Trigonal Mg2Al3InS8 from first principles

Mg2Al3InS8 was built from MgIn2S4 (Fd-3m) by replacing 75% of the In by Al in an ordered pattern.

Method
We optimised the atoms and lattice with plane-wave PBE in our DFT code, keeping the symmetry. We then ran the hybrid HSE06 (our DFT code) on the result. For comparison we relaxed it with the machine-learned potential PET-OMAD-S.

The formation energy's elemental references include the S8 molecule.

Structure
The crystal is trigonal (R-3m). Its primitive cell in extended XYZ format, in Å:
14
Lattice="-0.0789 5.2428 5.2428 5.1638 0 5.1638 5.1638 5.1638 0" pbc="T T T"
Mg 5.116 5.211 5.211
Mg 7.694 7.797 7.797
S 9.128 6.363 6.363
S 3.837 3.739 3.739
S 3.682 6.645 6.645
S 6.222 6.518 9.269
S 8.974 9.269 9.269
S 6.589 3.739 6.491
S 6.589 6.491 3.739
S 6.222 9.269 6.518
Al 1.281 1.301 1.301
Al 3.863 3.883 1.301
Al 3.863 1.301 3.883
In 1.242 3.922 3.922

Properties
Property | Method and value
Band gap (eV) | PBE gives 1.81, HSE06 gives 2.75
Formation energy (eV/atom) | PBE gives −1.092, PET-OMAD-S gives −1.129
Volume per atom (Å³) | PBE gives 20.12, PET-OMAD-S gives 19.53
Mean static permittivity | PBE gives 11.4
Bulk modulus (GPa) | PBE gives 75, PET-OMAD-S gives 77
Harmonic-mean electron mass (m_e) | PBE gives 0.346

In PBE the gap is indirect; the valence edge is mainly S p; the conduction edge is mainly In s and S p.

Stability
At 0 K, PBE finds no imaginary vibration at the zone centre. Its PBE energy of mixing from MgIn2S4 and MgAl2S4 in the Fd-3m structure is +13 meV/atom.

Computing times, on virtual CPUs of a shared Intel Xeon (Granite Rapids) server
Method | k-points | One run
PBE (our DFT code) | 4×4×4 | 35 s on 1 CPU
LDA (GPAW) | 4×4×4 | not given
HSE06 (our DFT code) | 2×2×2 | 75 s on 1 CPU
PET-OMAD-S | n/a | under 1 s on 1 CPU
One run is the wall time to compute the 14-atom cell from scratch, at fixed geometry with those k-points, plus any analysis of its bands, orbitals and charges, which differs between methods.